Relaxed structures: WHfS3Te

In WHfS3Te at 0.5 GPa, every W atom was replaced by Nb or Ta. Each began in the structure of WHfS3Te, and the atoms and the lattice relaxed at 0.5 GPa within its symmetry.

NbHfS3Te (P3m1), at 0.5 GPa, relaxed in r2SCAN+D3(BJ) (VASP):
{"group": "P3m1", "cell": {"a": 3.555, "c": 12.302}, "sites": [["Hf", "1a", 0, 0, 0.6008], ["Nb", "1b", "1/3", "2/3", 0.1332], ["S", "1a", 0, 0, 0.2503], ["S", "1c", "2/3", "1/3", 0.0157], ["S", "1c", "2/3", "1/3", 0.4878], ["Te", "1b", "1/3", "2/3", 0.7623]]}

NbHfS3Te (P3m1), at 0.5 GPa, relaxed in PBE+D3(BJ) (VASP):
{"group": "P3m1", "cell": {"a": 3.491, "c": 12.152}, "sites": [["Hf", "1a", 0, 0, 0.6012], ["Nb", "1b", "1/3", "2/3", 0.1323], ["S", "1a", 0, 0, 0.2537], ["S", "1c", "2/3", "1/3", 0.0104], ["S", "1c", "2/3", "1/3", 0.4827], ["Te", "1b", "1/3", "2/3", 0.7697]]}

TaHfS3Te (P3m1), at 0.5 GPa, relaxed in r2SCAN+D3(BJ) (VASP):
{"group": "P3m1", "cell": {"a": 3.546, "c": 12.378}, "sites": [["Hf", "1a", 0, 0, 0.6008], ["S", "1a", 0, 0, 0.2493], ["S", "1c", "2/3", "1/3", 0.0173], ["S", "1c", "2/3", "1/3", 0.4878], ["Ta", "1b", "1/3", "2/3", 0.1335], ["Te", "1b", "1/3", "2/3", 0.7614]]}

TaHfS3Te (P3m1), at 0.5 GPa, relaxed in PBE+D3(BJ) (VASP):
{"group": "P3m1", "cell": {"a": 3.489, "c": 12.224}, "sites": [["Hf", "1a", 0, 0, 0.601], ["S", "1a", 0, 0, 0.2529], ["S", "1c", "2/3", "1/3", 0.0119], ["S", "1c", "2/3", "1/3", 0.483], ["Ta", "1b", "1/3", "2/3", 0.1327], ["Te", "1b", "1/3", "2/3", 0.7684]]}
